Relaxed structures: YTe

Films of YTe with (11-20) faces were cut to different thicknesses. Each has the bulk's composition, and bare surfaces. The in-plane lattice was held at the bulk's, and all atoms relaxed.

The (11-20) surface of YTe (P63/mmc), 4.2 Å film, relaxed in PBE (GPAW):
8
Lattice="7.6084 0 0 0 7.3317 0 0 0 15.1218" pbc="T T F"
Te 5.706 1.833 6.111
Te 1.902 5.499 6.111
Y 0 0 7.561
Y 3.804 0 7.561
Y 0 3.666 7.561
Y 3.804 3.666 7.561
Te 1.902 1.833 9.01
Te 5.706 5.499 9.01

The (11-20) surface of YTe (P63/mmc), 6.4 Å film, relaxed in PBE (GPAW):
12
Lattice="7.6084 0 0 0 7.3317 0 0 0 17.2436" pbc="T T F"
Te 5.706 1.286 6.391
Te 1.902 6.045 6.391
Y 0 3.666 6.76
Y 3.804 3.666 6.76
Y 0 0 8.622
Y 3.804 0 8.622
Te 1.902 2.368 8.622
Te 5.706 4.964 8.622
Y 0 3.666 10.483
Y 3.804 3.666 10.483
Te 5.706 1.286 10.853
Te 1.902 6.045 10.853

The (11-20) surface of YTe (P63/mmc), 8.5 Å film, relaxed in PBE (GPAW):
16
Lattice="7.6084 0 0 0 7.3317 0 0 0 19.3653" pbc="T T F"
Te 5.706 1.392 6.266
Te 1.902 5.94 6.266
Y 0 3.666 6.938
Y 3.804 3.666 6.938
Y 0 0 8.388
Y 3.804 0 8.388
Te 1.902 2.407 8.846
Te 5.706 4.925 8.846
Te 5.706 1.259 10.519
Te 1.902 6.073 10.519
Y 0 3.666 10.978
Y 3.804 3.666 10.978
Y 0 0 12.427
Y 3.804 0 12.427
Te 1.902 2.274 13.1
Te 5.706 5.058 13.1

The (11-20) surface of YTe (P63/mmc), 10.6 Å film, relaxed in PBE (GPAW):
20
Lattice="7.6084 0 0 0 7.3317 0 0 0 21.4871" pbc="T T F"
Te 5.706 1.343 6.353
Te 1.902 5.989 6.353
Y 0 3.666 6.898
Y 3.804 3.666 6.898
Y 0 0 8.495
Y 3.804 0 8.495
Te 1.902 2.361 8.737
Te 5.706 4.97 8.737
Te 5.706 1.193 10.744
Y 0 3.666 10.744
Y 3.804 3.666 10.744
Te 1.902 6.139 10.744
Te 1.902 2.361 12.75
Te 5.706 4.97 12.75
Y 0 0 12.992
Y 3.804 0 12.992
Y 0 3.666 14.589
Y 3.804 3.666 14.589
Te 5.706 1.343 15.134
Te 1.902 5.989 15.134
